Hf2ZrRuO8 (Pmm2)

Hf2ZrRuO8 was modelled from Hf3TiO8 (Pmm2; itself made from HfO2 by substitution) by replacing Ti by Ru, then replacing 33.3% of the Hf by Zr in an ordered pattern.

Method
We optimised the atoms and lattice with plane-wave PBE, keeping the symmetry. We then ran the hybrid HSE06 on the result. For comparison we relaxed it with the machine-learned potential MACE-MPA-0+D3(BJ).

Computing times, on virtual CPUs of a shared Intel Xeon (Granite Rapids) server
Method | k-points | One run
PBE | 7×4×5 | 86 s on 1 CPU
r2SCAN | 7×4×5 | 71 s on 1 CPU
HSE06 | 4×2×3 | 2.6 min on 2 CPUs
MACE-MPA-0+D3(BJ) | n/a | under 1 s on 1 CPU
One run is the wall time to compute the 12-atom cell from scratch, at fixed geometry with those k-points, plus any analysis of its bands, orbitals and charges, which differs between methods.

The HSE06 k-mesh misses a band edge, which was reached by a step of 0.15 eV along the PBE bands.

Structure
Orthorhombic, Pmm2 (No. 25), with a = 3.545 Å, b = 7.192 Å, c = 5.065 Å
O 1a (0, 0, 0.719), 2h (1/2, 0.258, 0.767), 2h (1/2, 0.258, 0.274), 1a (0, 0, 0.211), 1b (0, 1/2, 0.734), 1b (0, 1/2, 0.252)
Ru 1d (1/2, 1/2, 0.504)
Zr 1c (1/2, 0, 0.496)
Hf 2g (0, 0.256, 0.001)

Hf has 8 O at 2.13 to 2.33 Å; Zr has 8 O at 2.10 to 2.31 Å; Ru has 8 O at 2.10 to 2.19 Å.

Properties
Property | Method and value
Band gap (eV) | PBE gives 0.74, HSE06 gives 2.70
Formation energy (eV/atom) | PBE gives −2.669, MACE-MPA-0+D3(BJ) gives −2.897
Volume per atom (Å³) | PBE gives 10.76, MACE-MPA-0+D3(BJ) gives 10.83
Bulk modulus (GPa) | PBE gives 202
Harmonic-mean electron mass (m_e) | PBE gives 1.401
Shear modulus (GPa) | PBE gives 112

In PBE the gap is nearly direct; the valence edge is mainly Ru d; the conduction edge is mainly Ru d.

Stability
At 0 K, PBE finds no imaginary vibration at the zone centre, though MACE-MPA-0+D3(BJ) finds it unstable against strain.